Relaxed structures: BaCaAg2As2

In BaCaAg2As2, every Ag atom was replaced by Cu or Hg. Each began in the structure of BaCaAg2As2, and the atoms and the lattice relaxed within its symmetry.

BaCaAg2As2 (P-3m1), relaxed in r2SCAN (VASP):
{"group": "P-3m1", "cell": {"a": 4.547, "c": 8.338}, "sites": [["Ag", "2d", "1/3", "2/3", 0.2877], ["As", "2d", "1/3", "2/3", 0.731], ["Ba", "1a", 0, 0, 0], ["Ca", "1b", 0, 0, 0.5]]}

BaCaCu2As2 (P-3m1), relaxed in PBEsol (GPAW):
{"group": "P-3m1", "cell": {"a": 4.224, "c": 8.46}, "sites": [["As", "2d", "1/3", "2/3", 0.7269], ["Ba", "1a", 0, 0, 0], ["Ca", "1b", 0, 0, 0.5], ["Cu", "2d", "1/3", "2/3", 0.2802]]}

BaCaHg2As2 (P-3m1), unstable to distortion according to a learned potential, relaxed in PBEsol (GPAW):
{"group": "P-3m1", "cell": {"a": 4.878, "c": 7.635}, "sites": [["As", "2d", "1/3", "2/3", 0.727], ["Ba", "1a", 0, 0, 0], ["Ca", "1b", 0, 0, 0.5], ["Hg", "2d", "1/3", "2/3", 0.3092]]}
